Pb2GeO4 (I4/mmm)

Pb2GeO4 was built from Ca2GeO4 (I4/mmm) by replacing Ca by Pb.

Structure relaxed by HSE06 in the program VASP. Also run on that structure: RPA@r2SCAN (VASP). Relaxed separately: r2SCAN (VASP) and the machine-learned potential MACE-MPA-0.

Computing times, on virtual CPUs of a shared Intel Xeon server
Method | k-points | One run
HSE06 (VASP) | 3×3×3 | 7.9 min on 1 CPU
r2SCAN (VASP) | 7×7×7 | 2.4 min on 1 CPU
mBJ (VASP) | 7×7×7 | 93 s on 1 CPU
MS0 (VASP) | 7×7×7 | 2.5 min on 1 CPU
DD-RSH-CAM (VASP) | 4×4×4 | 3.4 min on 12 CPUs
RPA@r2SCAN (VASP) | n/a | 42 min on 16 CPUs
HSE06+BSE (VASP) | 7×7×7 | 15 min on 16 CPUs
MACE-MPA-0 | n/a | under 1 s on 1 CPU
One run is the wall time to compute the 7-atom cell from scratch, at fixed geometry with those k-points, plus any analysis of its bands, orbitals and charges, which differs between methods. One run of DD-RSH-CAM (VASP) leaves out the run for its permittivity. Semilocal runs correct the energies, forces and stresses of HSE06 (VASP) for a coarse k-mesh, and a single run's time leaves them out. The time of a method with +BSE in its name includes its semilocal bands and screening, but not the run whose gap it borrows. The RPA's time for a cell covers about twenty starts of its program, on the primitive cell and several k-meshes, which count as one run.

A machine-learned potential finds that this structure, once disturbed, distorts and gains at least 41 meV per atom. Spin-orbit coupling is left out of the properties listed below, though the crystal holds Pb. The RPA's numerical error is about 5 meV per atom in a crystal with a clear gap and 15 in one without, or at times three times that, so it doesn't resolve smaller differences. Optical values are for the mean permittivity over polarisations, from direct transitions, broadened by 0.1 eV or more, and lack excitons, local fields and phonons. They have a k-mesh of their own (16×16×16), which can leave them a few per cent off. For HSE06 they come from its own bands, often on a coarser mesh. The onset of absorption is not the band gap. In tests on known crystals, it was typically 23% too low in PBEsol and 8% too low in r2SCAN, but 9% too high with the hybrid HSE06. In tests on transparent crystals, the index at 589 nm was typically 11% too high in PBEsol and 6% too high in r2SCAN, and 3 or 4% off with the hybrid HSE06. The HSE06 k-mesh is coarse, which can put its gap about 0.1 eV off.

Tetragonal, I4/mmm (No. 139), with a = 3.853 Å, c = 12.848 Å
O 4c (0, 1/2, 0), 4e (0, 0, 0.1449)
Pb 4e (0, 0, 0.3561)
Ge 2a (0, 0, 0)

Ge has 6 O at 1.86 to 1.93 Å.

Property | HSE06 | r2SCAN | RPA@r2SCAN | MACE-MPA-0
Band gap (eV) | 2.45 | 1.80 | n/a | n/a
Formation energy (eV/atom) | −1.258 | −1.441 | −1.431 | −1.408
Volume per atom (Å³) | 13.62 | 13.64 | n/a | 14.28
Onset of strong absorption (10 per μm), in eV | 3.65 | 3.35 | n/a | n/a
Reflectance at 589 nm (%) | 17.3 | 21.0 | n/a | n/a
Refractive index at 589 nm | 2.42 | 2.69 | n/a | n/a

In HSE06 the gap is indirect; the conduction edge is mainly Pb p and Ge s. Local-orbital LDA in the program GPAW disagrees on the band gap, giving 1.08 eV. LDA in the program GPAW disagrees on the band gap, giving 1.11 eV. Excitons were added by the Bethe-Salpeter equation (HSE06+BSE, in VASP), on r2SCAN bands moved rigidly to the gap of HSE06. The equation's k-mesh and limited bands can put its refractive index 5% off, or 10% near the absorption edge. HSE06's gap is often 1 to 3 eV too narrow in a wide-gap crystal, and about 1 eV in a thin film, which puts the excitons too low by as much, and an index up to 15% too high. In HSE06+BSE, the mean refractive index at 589 nm is 2.75.

At 0 K, PBEsol in the program VASP finds it unstable against strain.